Relaxed structures: CrNi5

In CrNi5, a fraction x of the Cr atoms was replaced by V. Every composition used one cell of 12 atoms with 2 of these sites, and the atoms and the lattice relaxed.

CrNi5 (started in Cmmm), spin-polarized, relaxed in N12 (VASP):
{"group": "P2/m", "cell": {"a": 3.478, "b": 3.488, "c": 5.482, "beta": 108.49}, "sites": [["Cr", "1a", 0, 0, 0], ["Ni", "1e", 0.5, 0.5, 0], ["Ni", "2m", 0.3373, 0, 0.6738], ["Ni", "2n", 0.1658, 0.5, 0.3323]]}

CrNi5 (started in Cmmm), spin-polarized, relaxed in HSE06 (our DFT code) (doubtful):
{"group": "P2/m", "cell": {"a": 3.606, "b": 3.641, "c": 5.665, "beta": 108.49}, "sites": [["Cr", "1a", 0, 0, 0], ["Ni", "1e", 0.5, 0.5, 0], ["Ni", "2m", 0.3293, 0, 0.6592], ["Ni", "2n", 0.1703, 0.5, 0.3403]]}

VCrNi10 (C2/m), spin-polarized, relaxed in N12 (VASP):
{"group": "C2/m", "cell": {"a": 6.982, "b": 7.011, "c": 5.478, "beta": 108.61}, "sites": [["Cr", "2b", 0, 0.5, 0], ["Ni", "4e", 0.25, 0.25, 0], ["Ni", "4i", 0.1684, 0, 0.6729], ["Ni", "4i", 0.1684, 0.5, 0.6754], ["Ni", "8j", 0.0833, 0.2507, 0.3326], ["V", "2a", 0, 0, 0]]}

VCrNi10 (C2/m), spin-polarized, relaxed in r2SCAN (our DFT code) (doubtful):
{"group": "C2/m", "cell": {"a": 6.998, "b": 7.053, "c": 5.542, "beta": 108.49}, "sites": [["Cr", "2b", 0, 0.5, 0], ["Ni", "4e", 0.25, 0.25, 0], ["Ni", "4i", 0.1655, 0, 0.6714], ["Ni", "4i", 0.1695, 0.5, 0.6693], ["Ni", "8j", 0.0843, 0.2492, 0.3365], ["V", "2a", 0, 0, 0]]}
